Crystal record: Rb4NiV2O6 (C2/m)

The starting structure is that of K4Ni3O6 (C2/m), with the Ni on one of its sites replaced by V, and K replaced by Rb.

Method
VASP relaxed the atoms and the lattice in PBE+U, with PBE PAW potentials (O, V_pv, Ni_pv, Rb_sv), a 520 eV cutoff, Gaussian smearing of 0.05 eV, U = 3.25 eV on V d, U = 6.2 eV on Ni d and 4×4×3 k-points along the computed cell's own vectors. r2SCAN was run once at that geometry, with no U, from the same starting spins. The spins are collinear and spin–orbit coupling is left out, so no moment has an orbital part. An atom's moment is the part within a sphere round it, so the atoms' moments needn't add up to the cell's. In a test, such moments on V to Ni lay typically 0.2 to 0.4 μB from measured ordered moments. In a test, a search of spin orders like the one below ended with antiparallel spins for three in four known antiferromagnets, and with parallel ones for seven in eight ferromagnets.

Computing times, on virtual CPUs of a shared server
Method | k-points | Work | Runs | Total CPU time
PBE+U (VASP) | 4×4×3 | 1 cell of 13 atoms, relaxed | 9 | 6.2 h
r2SCAN (VASP) | 4×4×3 | 1 cell of 13 atoms, fixed geometry | 1 | 34 min
A total includes any relaxation, mostly from another method's geometry, and further runs for band edges, spin states, other properties or references, whose cells and meshes can differ.

A machine-learned potential finds that the relaxed structure, once disturbed, distorts and gains about 45 meV per atom or more. The PBE+U formation energy is against the pure elements, each relaxed by the same method but with no U on V or Ni. It includes the fitted corrections of Wang et al. (2021) that the Materials Project uses: −0.687 eV for each O, −1.700 eV for each V and −2.541 eV for each Ni. In a test on known compounds, such values lay typically 0.05 eV per atom from measured enthalpies, and over 0.18 in one case of ten. It doesn't show whether the crystal is stable against other compounds.

Structure
The crystal is monoclinic, C2/m (No. 12), with a = 9.852 Å, b = 6.498 Å, c = 8.293 Å, β = 91.9°. These and the sites are of the conventional cell, and the computed one has 13 atoms.

Element | Site | Position | Spin moment in PBE+U (μB) | Spin moment in r2SCAN (μB)
O | 8j | 0.0616, 0.1985, 0.1590 | −0.04 | −0.03
O | 4h | 0, 0.1970, 1/2 | −0.03 | −0.03
V | 4i | 0.0295, 0, 0.3248 | 1.76 | 1.66
Ni | 2a | 0, 0, 0 | 0.07 | 0.14
Rb | 4i | 0.3356, 0, 0.6278 | 0.01 | 0.01
Rb | 4i | 0.3459, 0, 0.0922 | 0.00 | 0.00

Results
Net spin moment of the 13-atom cell: PBE+U gives 4.00 μB, r2SCAN gives 4.00 μB
Formation energy: PBE+U gives −1.739 eV/atom
Volume: PBE+U gives 20.41 Å³ per atom

In PBE+U the state given has parallel spins, and a gap at the computed k-points. Its spins started with sizes of 3 μB on V and 3 μB on Ni. The crystal was first relaxed from a start with parallel spins, and two other patterns of signs were then tried at that geometry. The first state is the one given. The nearest other had antiparallel spins that cancel, and lay 8 meV per atom of V above it. So small a difference leaves the true order open. The relaxation kept the symmetry of the atoms and their starting spins. Any distortions of under 0.02 Å were then averaged out.